Relaxed structures: ZrSn3S4Se4

In ZrSn3S4Se4, one S atom in 8 (next to 3 Sn) was replaced by Cl, As or Sb. All runs used one cell of 24 atoms, in which the atoms and the lattice relaxed.

ZrSn3S4Se4 (C2/m), relaxed in HSE06:
{"group": "C2/m", "cell": {"a": 13.068, "b": 7.495, "c": 7.687, "beta": 125.98}, "sites": [["S", "4i", 0.2421, 0.5, 0.2578], ["S", "4i", 0.2427, 0.5, 0.7229], ["Se", "8j", 0.0038, 0.2442, 0.7522], ["Sn", "2d", 0, 0.5, 0.5], ["Sn", "4f", 0.25, 0.25, 0.5], ["Zr", "2b", 0, 0.5, 0]]}

Cl substituting for S (next to 3 Sn) in ZrSn3S4Se4 (C2/m), 1 in 8, relaxed in r2SCAN:
24
Lattice="0 -7.5539 0 6.5439 3.7769 -0.074 4.2234 0 12.4636" pbc="T T T"
S 2.153 -3.777 1.372
Se 5.411 -1.901 1.532
Cl 2.153 0 1.498
Se 5.411 1.901 1.532
Sn 4.415 0 3.179
Se 3.187 -5.64 4.633
Se 3.187 -1.914 4.633
S 6.428 0 4.73
S 6.507 -3.777 4.778
Sn 5.39 -5.655 6.199
Zr 8.662 -3.777 6.219
Sn 5.39 -1.899 6.199
S 4.292 0 7.637
S 4.381 -3.777 7.695
Se 7.584 -1.839 7.775
Se 7.584 1.839 7.775
Sn 6.422 -3.777 9.286
S 8.541 -3.777 10.842
Se 5.278 -5.714 10.867
Se 5.278 -1.84 10.867
S 8.586 0 11.004
Sn 7.531 -5.593 12.333
Sn 7.531 -1.961 12.333
Zr 4.239 -3.777 12.452

Cl substituting for S (next to 3 Sn) in ZrSn3S4Se4 (C2/m), 1 in 8, relaxed in PBEsol:
24
Lattice="0 -7.4805 0 6.4557 3.7402 -0.0592 4.1931 0 12.3283" pbc="T T T"
Zr 0.048 -3.74 0.076
S 2.157 -3.74 1.39
Se 5.347 -1.916 1.535
Cl 2.101 0 1.473
Se 5.347 1.916 1.535
Sn 4.315 0 3.147
Se 3.093 -5.576 4.6
Se 3.093 -1.904 4.6
S 6.485 -3.74 4.714
S 6.369 0 4.65
Sn 5.331 -5.581 6.094
Sn 5.331 -1.899 6.094
Zr 8.6 -3.74 6.289
S 4.297 -3.74 7.613
S 4.283 0 7.606
Se 7.503 -1.775 7.71
Se 7.503 1.775 7.71
Sn 6.327 -3.74 9.19
S 8.483 -3.74 10.684
Se 5.187 -5.679 10.757
Se 5.187 -1.802 10.757
S 8.562 0 10.845
Sn 7.468 -1.924 12.162
Sn 7.468 1.924 12.162

Cl substituting for S (next to 3 Sn) in ZrSn3S4Se4 (C2/m), 1 in 8, relaxed in HSE06:
24
Lattice="0 -7.5365 0 6.5397 3.7682 -0.068 4.2321 0 12.46" pbc="T T T"
S 2.152 -3.768 1.356
Se 5.402 -1.894 1.529
Cl 2.167 0 1.503
Se 5.402 1.894 1.529
Sn 4.417 0 3.178
Se 3.201 -5.632 4.638
Se 3.201 -1.904 4.638
S 6.407 0 4.74
S 6.504 -3.768 4.797
Sn 5.388 -5.644 6.207
Zr 8.655 -3.768 6.217
Sn 5.388 -1.893 6.207
S 4.285 0 7.628
S 4.401 -3.768 7.698
Se 7.571 -1.838 7.771
Se 7.571 1.838 7.771
Sn 6.425 -3.768 9.292
S 8.542 -3.768 10.833
Se 5.295 -5.696 10.871
Se 5.295 -1.841 10.871
S 8.604 0 11.017
Sn 7.543 -5.578 12.323
Sn 7.543 -1.959 12.323
Zr 4.251 -3.768 12.457

As substituting for S (next to 3 Sn) in ZrSn3S4Se4 (C2/m), 1 in 8, relaxed in r2SCAN:
24
Lattice="0 -7.5205 0 6.5004 3.7603 -0.0776 4.189 0 12.5675" pbc="T T T"
Sn 3.215 -5.632 -0.033
Sn 3.215 -1.889 -0.033
S 2.097 -3.76 1.384
Se 5.497 -1.908 1.515
Se 5.497 1.908 1.515
As 2.129 0 1.557
Sn 4.318 0 3.15
Se 3.184 -5.56 4.717
Se 3.184 -1.961 4.717
S 6.316 0 4.737
S 6.463 -3.76 4.818
Zr 2.14 0 6.227
Sn 5.371 -1.882 6.286
Sn 5.371 1.882 6.286
S 4.268 0 7.698
S 4.375 -3.76 7.757
Se 7.559 -1.856 7.841
Se 7.559 1.856 7.841
Sn 6.39 -3.76 9.368
Se 5.222 -5.684 10.882
Se 5.222 -1.836 10.882
S 8.384 -3.76 11.051
S 8.522 0 11.063
Zr 4.18 -3.76 12.448

As substituting for S (next to 3 Sn) in ZrSn3S4Se4 (C2/m), 1 in 8, relaxed in PBEsol:
24
Lattice="0 -7.4091 0 6.3981 3.7045 -0.0706 4.1352 0 12.4441" pbc="T T T"
Sn 3.174 -5.558 -0.001
Sn 3.174 -1.852 -0.001
S 2.034 -3.705 1.418
Se 5.477 -1.903 1.502
Se 5.477 1.903 1.502
As 2.003 0 1.582
Sn 4.249 0 3.106
Se 3.103 -5.427 4.659
S 6.353 -3.705 4.735
Se 3.103 -1.983 4.659
S 6.244 0 4.688
Zr 2.112 0 6.099
Sn 5.29 -1.847 6.247
Sn 5.29 1.847 6.247
S 4.274 -3.705 7.706
S 4.169 0 7.661
Se 7.493 -1.812 7.769
Se 7.493 1.812 7.769
Sn 6.315 -3.705 9.288
Se 5.128 -5.653 10.767
Se 5.128 -1.756 10.767
S 8.398 0 10.927
S 8.301 -3.705 10.961
Zr 4.151 -3.705 12.275

Sb substituting for S (next to 3 Sn) in ZrSn3S4Se4 (C2/m), 1 in 8, relaxed in r2SCAN:
24
Lattice="0 -7.6576 0 6.8294 3.8288 -0.1876 4.1826 0 12.3959" pbc="T T T"
S 2.342 -3.829 1.319
Se 6.009 -1.937 1.351
Se 6.009 1.937 1.351
Sb 7.533 -3.829 2.221
Sn 4.318 0 3.028
S 6.757 -3.829 4.602
S 6.418 0 4.571
Se 3.172 -5.698 4.651
Se 3.172 -1.959 4.651
Sn 5.455 -1.842 6.114
Sn 5.455 1.842 6.114
Zr 2.243 0 6.228
S 4.54 -3.829 7.535
Se 7.743 -1.938 7.543
Se 7.743 1.938 7.543
S 4.369 0 7.595
Sn 6.607 -3.829 9.108
Se 5.445 -5.74 10.657
S 8.696 -3.829 10.661
Se 5.445 -1.917 10.657
S 9.05 0 10.989
Sn 7.716 -5.647 12.179
Zr 4.465 -3.829 12.248
Sn 7.716 -2.011 12.179

Sb substituting for S (next to 3 Sn) in ZrSn3S4Se4 (C2/m), 1 in 8, relaxed in PBEsol:
24
Lattice="0 -7.5641 0 6.735 3.7821 -0.2075 4.0819 0 12.1535" pbc="T T T"
Se 5.937 -1.898 1.315
Se 5.937 1.898 1.315
S 2.262 -3.782 1.354
Sb 7.513 -3.782 2.181
Sn 4.243 0 2.897
S 6.35 0 4.411
Se 3.055 -5.622 4.492
S 6.644 -3.782 4.515
Se 3.055 -1.942 4.492
Sn 5.361 -1.82 5.953
Sn 5.361 1.82 5.953
Zr 2.208 0 6.119
S 4.413 -3.782 7.382
Se 7.655 -1.885 7.382
Se 7.655 1.885 7.382
S 4.302 0 7.478
Sn 6.504 -3.782 8.914
Se 5.309 -5.712 10.44
Se 5.309 -1.852 10.44
S 8.568 -3.782 10.475
S 8.837 0 10.751
Sn 7.55 -5.581 11.985
Zr 4.351 -3.782 11.971
Sn 7.55 -1.983 11.985

Sb substituting for S (next to 3 Sn) in ZrSn3S4Se4 (C2/m), 1 in 8, relaxed in HSE06:
24
Lattice="0 -7.6711 0 6.8277 3.8356 -0.1831 4.1893 0 12.3828" pbc="T T T"
S 2.319 -3.836 1.321
Se 6.022 -1.959 1.345
Se 6.022 1.959 1.345
Sb 7.547 -3.836 2.207
Sn 4.338 0 2.992
Se 3.205 -5.719 4.648
S 6.78 -3.836 4.583
Se 3.205 -1.952 4.648
S 6.399 0 4.611
Sn 5.461 -1.836 6.119
Sn 5.461 1.836 6.119
Zr 2.257 0 6.196
S 4.59 -3.836 7.475
Se 7.73 -1.962 7.528
Se 7.73 1.962 7.528
S 4.375 0 7.588
Sn 6.614 -3.836 9.128
Se 5.443 -5.732 10.628
Se 5.443 -1.939 10.628
S 8.66 -3.836 10.687
S 9.059 0 11.015
Sn 7.683 -5.668 12.199
Zr 4.462 -3.836 12.235
Sn 7.683 -2.004 12.199
